Trigonal Ti5Mn2Os21 from first principles

The starting structure is that of TiPt3 (P-3m1), with the Ti on one of its sites replaced by Mn, and Pt replaced by Os.

VASP relaxed the atoms and the lattice in PBE, with PBE PAW potentials (Ti_pv, Mn_pv, Os), a 520 eV cutoff, Gaussian smearing of 0.1 eV and 6×6×2 k-points along the computed cell's own vectors. The spins are collinear and spin–orbit coupling is left out, so no moment has an orbital part. An atom's moment is the part within a sphere round it, so the atoms' moments needn't add up to the cell's. In a test, a search of spin orders like the one below ended with antiparallel spins for three in four known antiferromagnets, and with parallel ones for seven in eight ferromagnets.

Computing times, on virtual CPUs of a shared Intel Xeon server
Method | k-points | Work | Runs | Total CPU time
PBE (VASP) | 6×6×2 | 1 cell of 28 atoms, relaxed | 3 | 5.9 h
A total includes any relaxation, mostly from another method's geometry, and further runs for band edges, spin states, other properties or references, whose cells and meshes can differ.

The PBE formation energy is against the pure elements, each relaxed by the same method, and has no fitted corrections. In a test on known compounds, such values lay typically 0.05 eV per atom from measured enthalpies, and over 0.18 in one case of ten. It doesn't show whether the crystal is stable against other compounds.

The crystal is trigonal (P-3m1). Its 28-atom cell in JSON:
{"lattice_angstrom": [[5.4567, 0.0, 0.0], [-2.7284, 4.7256, 0.0], [0.0, 0.0, 15.5402]], "species": ["Ti", "Ti", "Ti", "Ti", "Ti", "Mn", "Mn", "Os", "Os", "Os", "Os", "Os", "Os", "Os", "Os", "Os", "Os", "Os", "Os", "Os", "Os", "Os", "Os", "Os", "Os", "Os", "Os", "Os"], "fractional": [[0.0, 0.0, 0.7083], [0.0, 0.0, 0.2917], [0.6667, 0.3333, 0.4271], [0.0, 0.0, 0.0], [0.3333, 0.6667, 0.5729], [0.6667, 0.3333, 0.8586], [0.3333, 0.6667, 0.1414], [0.8325, 0.6651, 0.5713], [0.3349, 0.1675, 0.5713], [0.1645, 0.329, 0.8588], [0.1675, 0.3349, 0.4287], [0.1675, 0.8325, 0.4287], [0.5039, 0.0077, 0.7231], [0.6651, 0.8325, 0.4287], [0.1645, 0.8355, 0.8588], [0.671, 0.8355, 0.8588], [0.8355, 0.1645, 0.1412], [0.8325, 0.1675, 0.5713], [0.5039, 0.4961, 0.7231], [0.329, 0.1645, 0.1412], [0.8355, 0.671, 0.1412], [0.4961, 0.5039, 0.2769], [0.4961, 0.9923, 0.2769], [0.5, 0.0, 0.0], [0.0077, 0.5039, 0.2769], [0.9923, 0.4961, 0.7231], [0.5, 0.5, 0.0], [0.0, 0.5, 0.0]]}

Spin moments in μB, in the same order of atoms:
PBE: −0.01 −0.01 0.00 −0.01 0.00 0.47 0.47 0.00 0.00 −0.04 0.00 0.00 −0.03 0.00 −0.04 −0.04 −0.04 0.00 −0.03 −0.04 −0.04 −0.03 −0.03 −0.04 −0.03 −0.03 −0.04 −0.04

Property | Method and value
Net spin moment of the 28-atom cell | PBE gives 0.39 μB
Formation energy | PBE gives −0.085 eV/atom
Volume | PBE gives 14.31 Å³ per atom

In PBE the state given has parallel spins, and no gap or one of under 0.1 eV. Its spins started with sizes of 4 μB on Mn. The crystal was first relaxed from a start with parallel spins, and one other pattern of signs was then tried at that geometry. The first state is the one given. The other had no atom with a moment of 0.1 μB or more, with a net moment of 0.00 μB for this cell, and lay within 1 meV per atom of Mn of it, above or below. So small a difference leaves the true order open. The relaxation kept the symmetry of the atoms and their starting spins. Any distortions of under 0.02 Å were then averaged out.